Orthorhombic CoNiAs from first principles

This crystal was derived from CoNiAs (P-62m) by relaxing it anew from a structure of space group Pnma.

r2SCAN: meta-GGA DFT (VASP), gave the structure
HSE06: hybrid DFT (VASP), at the r2SCAN geometry
PBEsol: plane-wave DFT (VASP), relaxed for itself
MACE-MPA-0: machine-learned potential, relaxed for itself

Computing times, on virtual CPUs of a shared Intel Xeon server
Method | k-points | One run
r2SCAN (VASP) | 6×10×5 | not given
r2SCAN (GPAW) | 6×10×5 | 8 min on 8 CPUs
PBEsol (VASP) | 6×10×5 | not given
TPSS (VASP) | 6×10×5 | not given
OFR2 (VASP) | 6×10×5 | not given
HSE06 (VASP) | 6×10×6 | not given
MACE-MPA-0 | n/a | under 1 s on 1 CPU
PBEsol+DMFT (w2dynamics) | 10×6×6 | not given
One run is the wall time to compute the 12-atom cell from scratch, at fixed geometry with those k-points, plus any analysis of its bands, orbitals and charges, which differs between methods. HSE06 (VASP) takes its exact exchange from every second k-point along each axis. DMFT's k-points and times are for primitive cells, which can have fewer atoms, and one run covers its bands and all the iterations of its loop.

The properties listed below are for a state with no moment on Co or Ni. HSE06 tends to make a metal's bands too wide and its moments too large, so a GGA is often nearer to measurement. The density of states is a broadened average over interpolated bands, and can be 20% or more from the value at the Fermi level itself.

Property | r2SCAN | HSE06 | PBEsol | MACE-MPA-0
Formation energy (eV/atom) | −0.169 | n/a | −0.285 | −0.213
Volume per atom (Å³) | 11.99 | n/a | 11.82 | 12.34
Bulk modulus (GPa) | n/a | n/a | n/a | 181
Density of states within 0.4 eV of E_F (states/eV per atom) | 0.59 | 0.25 | 0.62 | n/a

It has no band gap in r2SCAN, and the states at the Fermi level are mainly Co d and Ni d. It has none in HSE06 either. In GPAW, r2SCAN gives a formation energy of −0.129 eV/atom. Dynamical mean-field theory (PBEsol+DMFT in w2dynamics; U = 7.3 eV and J = 0.88 eV on Co d; U = 8.5 eV and J = 0.93 eV on Ni d; a static U of 2 eV on As p) describes the paramagnet at 600 K. Such results depend on U and J, and some true Mott insulators stay metals. The paramagnet is a Fermi liquid. It has a mass enhancement of 1.4 and no large unscreened d moment.

At 0 K, MACE-MPA-0 finds no imaginary vibration in a supercell of 24 atoms. In r2SCAN another structure, of space group P4/nmm, lies 13 meV/atom lower.

data_CoNiAs
_symmetry_space_group_name_H-M 'Pnma'
_symmetry_Int_Tables_number 62
_cell_length_a 6.059
_cell_length_b 3.498
_cell_length_c 6.788
_cell_angle_alpha 90
_cell_angle_beta 90
_cell_angle_gamma 90
loop_
_atom_site_label
_atom_site_fract_x
_atom_site_fract_y
_atom_site_fract_z
Co1 0.1366 0.25 0.9331
Ni1 0.0356 0.25 0.34
As1 0.2405 0.75 0.1262